Relaxed structures: GeO2

One point defect at a time was put into GeO2: O vacancy; Ge vacancy; Cu interstitial. The perfect cell has 27 atoms. Its lattice was held, and the atoms relaxed.

A neutral O vacancy in GeO2 (P3121), 27-atom cell, relaxed in PBEsol (VASP):
26
Lattice="2.4939 -4.3196 -5.6916 -4.9878 0 -5.6916 2.4939 4.3196 -5.6916" pbc="T T T"
Ge -0.941 1.948 -13.138
O 0.496 -1.668 -11.891
O -1.931 2.601 -11.814
Ge -1.148 -1.943 -11.343
O -1.783 -0.379 -10.877
O 3.304 -0.345 -10.861
O 1.157 1.284 -10.093
O -1.222 -2.964 -9.907
Ge 2.304 0.093 -9.478
Ge -2.731 0.02 -9.447
O 1.299 -1.263 -8.99
O -1.294 3.027 -8.945
O 0.836 -3.966 -8.193
O -1.699 0.399 -8.076
O 3.307 0.454 -8.061
Ge 1.353 -2.383 -7.644
Ge -1.112 1.963 -7.556
O 2.957 -2.647 -6.992
O 0.543 1.735 -7.043
O 0.269 -1.793 -6.4
Ge -1.397 -2.068 -5.901
Ge 1.391 2.392 -5.647
O -1.814 -0.45 -5.289
O 1.198 1.323 -4.252
Ge -2.71 -0.046 -3.85
O 1.327 -1.349 -3.192

A neutral Ge vacancy in GeO2 (P3121), 27-atom cell, spin-polarized, relaxed in PBEsol (VASP):
26
Lattice="2.4939 -4.3196 -5.6916 -4.9878 0 -5.6916 2.4939 4.3196 -5.6916" pbc="T T T"
Ge -1.111 1.973 -13.292
O 0.551 1.8 -12.771
O -1.978 -2.496 -12.355
O 0.691 -1.847 -11.884
O -1.95 2.584 -11.878
O 3.236 -0.437 -10.873
O -1.554 -0.981 -10.842
O -1.63 -2.955 -10.001
O 1.187 1.302 -9.991
Ge -2.662 -0.176 -9.649
Ge 2.262 0.009 -9.477
O -1.323 3.118 -9.048
O 1.33 -1.351 -8.899
O -1.603 0.387 -8.352
O 0.646 -3.799 -8.056
O 3.273 0.408 -8.095
Ge -1.121 1.963 -7.738
Ge 1.378 -2.318 -7.426
O 0.55 1.742 -7.183
O 0.479 -1.572 -6.113
Ge 1.362 2.345 -5.741
Ge -1.178 -1.864 -5.628
O -1.801 -0.298 -5.151
O 1.286 1.142 -4.47
Ge -2.829 0.198 -3.811
O 1.14 -1.248 -3.247

A neutral Cu interstitial in GeO2 (P3121), 27-atom cell, relaxed in PBEsol (VASP) (doubtful):
28
Lattice="2.4939 -4.3196 -5.6916 -4.9878 0 -5.6916 2.4939 4.3196 -5.6916" pbc="T T T"
Ge -1.112 1.89 -13.272
O 0.588 1.744 -12.82
O -1.882 -2.758 -12.725
O 0.522 -1.593 -11.864
O -1.96 2.516 -11.863
Ge -1.136 -1.911 -11.362
O -1.883 -0.371 -10.928
O 3.276 -0.382 -10.949
O 1.175 1.208 -9.976
O -1.201 -2.902 -9.897
Ge -2.946 -0.023 -9.547
Ge 2.331 -0.048 -9.502
O -1.372 3.033 -9.038
O 1.28 -1.408 -8.91
Cu -0.401 -0.668 -8.505
O 0.783 -4.082 -8.081
O 3.326 0.295 -8.093
O -1.878 0.435 -8.138
Ge -1.203 2.037 -7.601
Ge 1.428 -2.561 -7.498
O 0.463 1.661 -7.145
O 0.583 -1.79 -6.136
Ge 1.332 2.339 -5.757
Ge -1.111 -2.002 -5.65
O -1.742 -0.416 -5.209
O 1.033 1.325 -4.33
Ge -2.739 -0.014 -3.811
O 1.085 -1.374 -3.283
